Relaxed structures: ZnS

In ZnS, one S atom in 16 was replaced by As or Se. All runs used one cell of 32 atoms, in which the atoms and the lattice relaxed.

Se substituting for S in ZnS (F-43m), 1 in 16, relaxed in PBE (VASP):
{"group": "I-43m", "cell": {"a": 10.928}, "sites": [["S", "6b", 0, 0, 0.5], ["S", "24g", 0.0001, 0.2513, 0.7487], ["Se", "2a", 0, 0, 0], ["Zn", "8c", 0.1296, 0.1296, 0.1296], ["Zn", "24g", 0.1244, 0.1244, 0.625]]}
